Relaxed structures: Ni4GeSi3

In Ni4GeSi3 at 16 GPa, every Ni atom was replaced by Co or Pt. Each began in the structure of Ni4GeSi3, and the atoms and the lattice relaxed at 16 GPa within its symmetry.

Ni4GeSi3 (Pm), at 16 GPa, relaxed in PBE (VASP):
{"group": "Pm", "cell": {"a": 5.096, "b": 3.333, "c": 5.452, "beta": 90.12}, "sites": [["Ge", "1b", 0.8222, 0.5, 0.4093], ["Ni", "1a", 0.0185, 0, 0.1775], ["Ni", "1a", 0.5022, 0, 0.3128], ["Ni", "1b", 0.485, 0.5, 0.6899], ["Ni", "1b", 0.9903, 0.5, 0.8182], ["Si", "1a", 0.18, 0, 0.5925], ["Si", "1a", 0.6773, 0, 0.9141], ["Si", "1b", 0.3245, 0.5, 0.0857]]}

Co4GeSi3 (Pm), at 16 GPa, spin-polarized, relaxed in PBE (VASP):
{"group": "Pm", "cell": {"a": 5.321, "b": 2.832, "c": 5.92, "beta": 90.11}, "sites": [["Co", "1a", 0.0099, 0, 0.811], ["Co", "1a", 0.4972, 0, 0.6993], ["Co", "1b", 0.4912, 0.5, 0.299], ["Co", "1b", 0.9975, 0.5, 0.1927], ["Ge", "1b", 0.81, 0.5, 0.5576], ["Si", "1a", 0.1922, 0, 0.4401], ["Si", "1a", 0.6888, 0, 0.0566], ["Si", "1b", 0.3133, 0.5, 0.9437]]}

Pt4GeSi3 (Pm), at 16 GPa, relaxed in PBE (VASP):
{"group": "Pm", "cell": {"a": 5.554, "b": 3.561, "c": 5.889, "beta": 90.19}, "sites": [["Ge", "1b", 0.8233, 0.5, 0.4138], ["Pt", "1a", 0.0096, 0, 0.1809], ["Pt", "1a", 0.4967, 0, 0.3084], ["Pt", "1b", 0.4932, 0.5, 0.6989], ["Pt", "1b", 0.9994, 0.5, 0.8107], ["Si", "1a", 0.177, 0, 0.5845], ["Si", "1a", 0.677, 0, 0.9188], ["Si", "1b", 0.3238, 0.5, 0.084]]}
